Relaxed structures: Y2Co3AlGe4

One point defect at a time was put into Y2Co3AlGe4: Ge-on-Co antisite (5-fold site); Y vacancy. The perfect cell has 30 atoms. Its lattice was held, and the atoms relaxed.

Y2Co3AlGe4 (P-4m2), spin-polarized, relaxed in PBEsol:
{"group": "P-4m2", "cell": {"a": 3.989, "c": 9.986}, "sites": [["Al", "1b", 0.5, 0.5, 0], ["Co", "1a", 0, 0, 0], ["Co", "2g", 0, 0.5, 0.3798], ["Ge", "1c", 0.5, 0.5, 0.5], ["Ge", "1d", 0, 0, 0.5], ["Ge", "2g", 0, 0.5, 0.1513], ["Y", "2g", 0, 0.5, 0.7368]]}

A neutral Ge-on-Co antisite (5-fold site) in Y2Co3AlGe4 (P-4m2), 30-atom cell, spin-polarized, relaxed in PBEsol:
30
Lattice="3.9895 3.9895 0 -3.9895 7.9789 0 0 0 9.9863" pbc="T T T"
Co -0.038 4.175 0.032
Al 1.713 6.009 0.043
Al -1.713 9.948 0.043
Co 0.038 11.783 0.032
Ge 1.995 3.989 1.514
Ge -1.981 7.963 1.511
Ge 1.981 7.995 1.511
Y 0 1.995 2.483
Y -0.029 6.009 2.601
Y 0.029 9.949 2.601
Co -1.962 3.963 3.784
Co 1.995 3.989 3.812
Co -2.028 8.005 3.784
Ge -0.003 4.012 4.915
Ge 1.976 5.986 4.911
Ge 0 7.979 4.943
Ge -1.976 9.972 4.911
Ge 0.003 11.946 4.915
Ge -1.995 5.984 4.953
Co 0.014 5.975 6.117
Co -0.014 9.983 6.117
Ge 0 1.995 6.585
Y -1.981 7.991 7.324
Y 1.981 7.967 7.324
Y 1.995 3.989 7.381
Ge -0.064 6.002 8.37
Ge 0.064 9.956 8.37
Ge 0 1.995 9.028
Co 0 7.979 9.938
Al -1.995 5.984 9.956

A neutral Y vacancy in Y2Co3AlGe4 (P-4m2), 30-atom cell, spin-polarized, relaxed in PBEsol:
29
Lattice="3.9895 3.9895 0 -3.9895 7.9789 0 0 0 9.9863" pbc="T T T"
Al 1.974 2.005 0.03
Al -1.995 5.984 0.004
Al 2.016 5.974 0.03
Ge -1.949 3.981 1.508
Ge 1.995 3.989 1.529
Ge -2.04 7.988 1.508
Y 0.002 5.991 2.619
Y -0.002 9.967 2.619
Co -1.99 3.996 3.789
Co 1.995 3.989 3.799
Co -2 7.973 3.789
Ge -0.002 0.027 4.979
Ge 1.958 1.989 4.956
Ge 0.002 3.962 4.979
Ge -1.995 5.984 5.003
Ge 2.031 5.99 4.956
Ge 0 7.979 4.996
Co 0 1.995 6.229
Co 0.014 5.981 6.186
Co -0.014 9.977 6.186
Y -1.992 3.989 7.361
Y 1.995 3.989 7.351
Y -1.998 7.98 7.361
Ge 0 1.995 8.503
Ge 0.015 5.989 8.476
Ge -0.015 9.969 8.476
Co 0.013 4.017 9.978
Co 0 7.979 9.981
Co -0.013 11.941 9.978
